Relaxed structures: NbW2MoSi8

In NbW2MoSi8, every Nb atom was replaced by Ti, V or Ta. Each began in the structure of NbW2MoSi8, and the atoms and the lattice relaxed within its symmetry.

NbW2MoSi8 (Cmmm), relaxed in r2SCAN (our DFT code):
{"group": "Cmmm", "cell": {"a": 6.447, "b": 15.813, "c": 3.22}, "sites": [["Mo", "2a", 0, 0, 0], ["Nb", "2b", 0, 0.5, 0], ["Si", "4i", 0, 0.1678, 0], ["Si", "4i", 0, 0.3323, 0], ["Si", "8q", 0.2459, 0.0836, 0.5], ["W", "4f", 0.25, 0.25, 0.5]]}

NbW2MoSi8 (Cmmm), relaxed in PBEsol (our DFT code):
{"group": "Cmmm", "cell": {"a": 6.424, "b": 15.822, "c": 3.209}, "sites": [["Mo", "2a", 0, 0, 0], ["Nb", "2b", 0, 0.5, 0], ["Si", "4i", 0, 0.1676, 0], ["Si", "4i", 0, 0.3326, 0], ["Si", "8q", 0.2463, 0.0835, 0.5], ["W", "4f", 0.25, 0.25, 0.5]]}

NbW2MoSi8 (Cmmm), relaxed in optB86b-vdW (VASP):
{"group": "Cmmm", "cell": {"a": 6.47, "b": 15.91, "c": 3.232}, "sites": [["Mo", "2a", 0, 0, 0], ["Nb", "2b", 0, 0.5, 0], ["Si", "4i", 0, 0.1678, 0], ["Si", "4i", 0, 0.3323, 0], ["Si", "8q", 0.2458, 0.0835, 0.5], ["W", "4f", 0.25, 0.25, 0.5]]}

NbW2MoSi8 (Cmmm), relaxed in MS0 (VASP):
{"group": "Cmmm", "cell": {"a": 6.436, "b": 15.86, "c": 3.21}, "sites": [["Mo", "2a", 0, 0, 0], ["Nb", "2b", 0, 0.5, 0], ["Si", "4i", 0, 0.1679, 0], ["Si", "4i", 0, 0.3323, 0], ["Si", "8q", 0.2459, 0.0837, 0.5], ["W", "4f", 0.25, 0.25, 0.5]]}

NbW2MoSi8 (Cmmm), relaxed in r2SCAN+SOC (our DFT code):
{"group": "Cmmm", "cell": {"a": 6.448, "b": 15.809, "c": 3.219}, "sites": [["Mo", "2a", 0, 0, 0], ["Nb", "2b", 0, 0.5, 0], ["Si", "4i", 0, 0.1678, 0], ["Si", "4i", 0, 0.3323, 0], ["Si", "8q", 0.2459, 0.0836, 0.5], ["W", "4f", 0.25, 0.25, 0.5]]}

NbW2MoSi8 (Cmmm), relaxed in HSE06 (our DFT code):
{"group": "Cmmm", "cell": {"a": 6.437, "b": 15.794, "c": 3.208}, "sites": [["Mo", "2a", 0, 0, 0], ["Nb", "2b", 0, 0.5, 0], ["Si", "4i", 0, 0.1679, 0], ["Si", "4i", 0, 0.3323, 0], ["Si", "8q", 0.2455, 0.0833, 0.5], ["W", "4f", 0.25, 0.25, 0.5]]}

NbW2MoSi8 (Cmmm), relaxed in HISS (our DFT code):
{"group": "Cmmm", "cell": {"a": 6.414, "b": 15.72, "c": 3.194}, "sites": [["Mo", "2a", 0, 0, 0], ["Nb", "2b", 0, 0.5, 0], ["Si", "4i", 0, 0.168, 0], ["Si", "4i", 0, 0.3323, 0], ["Si", "8q", 0.2451, 0.0833, 0.5], ["W", "4f", 0.25, 0.25, 0.5]]}

NbW2MoSi8 (Cmmm), relaxed in LDA (SIESTA):
{"group": "Cmmm", "cell": {"a": 6.4, "b": 15.744, "c": 3.192}, "sites": [["Mo", "2a", 0, 0, 0], ["Nb", "2b", 0, 0.5, 0], ["Si", "4i", 0, 0.1675, 0], ["Si", "4i", 0, 0.3327, 0], ["Si", "8q", 0.2466, 0.0835, 0.5], ["W", "4f", 0.25, 0.25, 0.5]]}

TiW2MoSi8 (Cmmm), relaxed in r2SCAN (our DFT code):
{"group": "Cmmm", "cell": {"a": 6.417, "b": 15.786, "c": 3.202}, "sites": [["Mo", "2a", 0, 0, 0], ["Si", "4i", 0, 0.1674, 0], ["Si", "4i", 0, 0.3334, 0], ["Si", "8q", 0.2486, 0.0829, 0.5], ["Ti", "2b", 0, 0.5, 0], ["W", "4f", 0.25, 0.25, 0.5]]}

TiW2MoSi8 (Cmmm), relaxed in PBEsol (our DFT code):
{"group": "Cmmm", "cell": {"a": 6.396, "b": 15.793, "c": 3.191}, "sites": [["Mo", "2a", 0, 0, 0], ["Si", "4i", 0, 0.1671, 0], ["Si", "4i", 0, 0.3336, 0], ["Si", "8q", 0.249, 0.0827, 0.5], ["Ti", "2b", 0, 0.5, 0], ["W", "4f", 0.25, 0.25, 0.5]]}

TiW2MoSi8 (Cmmm), relaxed in optB86b-vdW (VASP):
{"group": "Cmmm", "cell": {"a": 6.44, "b": 15.876, "c": 3.214}, "sites": [["Mo", "2a", 0, 0, 0], ["Si", "4i", 0, 0.1673, 0], ["Si", "4i", 0, 0.3335, 0], ["Si", "8q", 0.2488, 0.0826, 0.5], ["Ti", "2b", 0, 0.5, 0], ["W", "4f", 0.25, 0.25, 0.5]]}

TiW2MoSi8 (Cmmm), relaxed in r2SCAN+SOC (our DFT code):
{"group": "Cmmm", "cell": {"a": 6.418, "b": 15.782, "c": 3.201}, "sites": [["Mo", "2a", 0, 0, 0], ["Si", "4i", 0, 0.1673, 0], ["Si", "4i", 0, 0.3334, 0], ["Si", "8q", 0.2486, 0.0829, 0.5], ["Ti", "2b", 0, 0.5, 0], ["W", "4f", 0.25, 0.25, 0.5]]}

TiW2MoSi8 (Cmmm), relaxed in HSE06 (our DFT code):
{"group": "Cmmm", "cell": {"a": 6.405, "b": 15.77, "c": 3.193}, "sites": [["Mo", "2a", 0, 0, 0], ["Si", "4i", 0, 0.1675, 0], ["Si", "4i", 0, 0.3332, 0], ["Si", "8q", 0.248, 0.0826, 0.5], ["Ti", "2b", 0, 0.5, 0], ["W", "4f", 0.25, 0.25, 0.5]]}

TiW2MoSi8 (Cmmm), relaxed in HISS (our DFT code):
{"group": "Cmmm", "cell": {"a": 6.38, "b": 15.695, "c": 3.177}, "sites": [["Mo", "2a", 0, 0, 0], ["Si", "4i", 0, 0.1674, 0], ["Si", "4i", 0, 0.3332, 0], ["Si", "8q", 0.248, 0.0826, 0.5], ["Ti", "2b", 0, 0.5, 0], ["W", "4f", 0.25, 0.25, 0.5]]}

VW2MoSi8 (Cmmm), relaxed in r2SCAN (our DFT code):
{"group": "Cmmm", "cell": {"a": 6.363, "b": 15.595, "c": 3.19}, "sites": [["Mo", "2a", 0, 0, 0], ["Si", "4i", 0, 0.1664, 0], ["Si", "4i", 0, 0.335, 0], ["Si", "8q", 0.2443, 0.419, 0.5], ["V", "2b", 0, 0.5, 0], ["W", "4f", 0.25, 0.25, 0.5]]}

VW2MoSi8 (Cmmm), relaxed in PBEsol (our DFT code):
{"group": "Cmmm", "cell": {"a": 6.345, "b": 15.61, "c": 3.181}, "sites": [["Mo", "2a", 0, 0, 0], ["Si", "4i", 0, 0.1662, 0], ["Si", "4i", 0, 0.3351, 0], ["Si", "8q", 0.2445, 0.419, 0.5], ["V", "2b", 0, 0.5, 0], ["W", "4f", 0.25, 0.25, 0.5]]}

VW2MoSi8 (Cmmm), relaxed in optB86b-vdW (VASP):
{"group": "Cmmm", "cell": {"a": 6.389, "b": 15.692, "c": 3.202}, "sites": [["Mo", "2a", 0, 0, 0], ["Si", "4i", 0, 0.1663, 0], ["Si", "4i", 0, 0.335, 0], ["Si", "8q", 0.2446, 0.4191, 0.5], ["V", "2b", 0, 0.5, 0], ["W", "4f", 0.25, 0.25, 0.5]]}

VW2MoSi8 (Cmmm), relaxed in r2SCAN+SOC (our DFT code):
{"group": "Cmmm", "cell": {"a": 6.364, "b": 15.591, "c": 3.189}, "sites": [["Mo", "2a", 0, 0, 0], ["Si", "4i", 0, 0.1663, 0], ["Si", "4i", 0, 0.335, 0], ["Si", "8q", 0.2443, 0.419, 0.5], ["V", "2b", 0, 0.5, 0], ["W", "4f", 0.25, 0.25, 0.5]]}

VW2MoSi8 (Cmmm), relaxed in HSE06 (our DFT code):
{"group": "Cmmm", "cell": {"a": 6.347, "b": 15.574, "c": 3.181}, "sites": [["Mo", "2a", 0, 0, 0], ["Si", "4i", 0, 0.1662, 0], ["Si", "4i", 0, 0.335, 0], ["Si", "8q", 0.2442, 0.4195, 0.5], ["V", "2b", 0, 0.5, 0], ["W", "4f", 0.25, 0.25, 0.5]]}

VW2MoSi8 (Cmmm), relaxed in HISS (our DFT code):
{"group": "Cmmm", "cell": {"a": 6.318, "b": 15.496, "c": 3.165}, "sites": [["Mo", "2a", 0, 0, 0], ["Si", "4i", 0, 0.1661, 0], ["Si", "4i", 0, 0.335, 0], ["Si", "8q", 0.2436, 0.4197, 0.5], ["V", "2b", 0, 0.5, 0], ["W", "4f", 0.25, 0.25, 0.5]]}

TaW2MoSi8 (Cmmm), relaxed in PBEsol (our DFT code):
{"group": "Cmmm", "cell": {"a": 6.428, "b": 15.806, "c": 3.208}, "sites": [["Mo", "2a", 0, 0, 0], ["Si", "4i", 0, 0.1677, 0], ["Si", "4i", 0, 0.3326, 0], ["Si", "8q", 0.2459, 0.0836, 0.5], ["Ta", "2b", 0, 0.5, 0], ["W", "4f", 0.25, 0.25, 0.5]]}

TaW2MoSi8 (Cmmm), relaxed in optB86b-vdW (VASP):
{"group": "Cmmm", "cell": {"a": 6.471, "b": 15.89, "c": 3.23}, "sites": [["Mo", "2a", 0, 0, 0], ["Si", "4i", 0, 0.1679, 0], ["Si", "4i", 0, 0.3324, 0], ["Si", "8q", 0.2457, 0.0835, 0.5], ["Ta", "2b", 0, 0.5, 0], ["W", "4f", 0.25, 0.25, 0.5]]}

TaW2MoSi8 (Cmmm), relaxed in MS0 (VASP):
{"group": "Cmmm", "cell": {"a": 6.435, "b": 15.832, "c": 3.208}, "sites": [["Mo", "2a", 0, 0, 0], ["Si", "4i", 0, 0.1679, 0], ["Si", "4i", 0, 0.3325, 0], ["Si", "8q", 0.246, 0.0836, 0.5], ["Ta", "2b", 0, 0.5, 0], ["W", "4f", 0.25, 0.25, 0.5]]}

TaW2MoSi8 (Cmmm), relaxed in r2SCAN+SOC (our DFT code):
{"group": "Cmmm", "cell": {"a": 6.449, "b": 15.784, "c": 3.217}, "sites": [["Mo", "2a", 0, 0, 0], ["Si", "4i", 0, 0.1679, 0], ["Si", "4i", 0, 0.3325, 0], ["Si", "8q", 0.2458, 0.0836, 0.5], ["Ta", "2b", 0, 0.5, 0], ["W", "4f", 0.25, 0.25, 0.5]]}

TaW2MoSi8 (Cmmm), relaxed in HSE06 (our DFT code):
{"group": "Cmmm", "cell": {"a": 6.442, "b": 15.781, "c": 3.208}, "sites": [["Mo", "2a", 0, 0, 0], ["Si", "4i", 0, 0.1681, 0], ["Si", "4i", 0, 0.3323, 0], ["Si", "8q", 0.2448, 0.0835, 0.5], ["Ta", "2b", 0, 0.5, 0], ["W", "4f", 0.25, 0.25, 0.5]]}

TaW2MoSi8 (Cmmm), relaxed in HISS (our DFT code):
{"group": "Cmmm", "cell": {"a": 6.418, "b": 15.707, "c": 3.194}, "sites": [["Mo", "2a", 0, 0, 0], ["Si", "4i", 0, 0.1682, 0], ["Si", "4i", 0, 0.3323, 0], ["Si", "8q", 0.2444, 0.0835, 0.5], ["Ta", "2b", 0, 0.5, 0], ["W", "4f", 0.25, 0.25, 0.5]]}

TaW2MoSi8 (Cmmm), relaxed in LDA (SIESTA):
{"group": "Cmmm", "cell": {"a": 6.4, "b": 15.72, "c": 3.19}, "sites": [["Mo", "2a", 0, 0, 0], ["Si", "4i", 0, 0.1676, 0], ["Si", "4i", 0, 0.3329, 0], ["Si", "8q", 0.2466, 0.0835, 0.5], ["Ta", "2b", 0, 0.5, 0], ["W", "4f", 0.25, 0.25, 0.5]]}
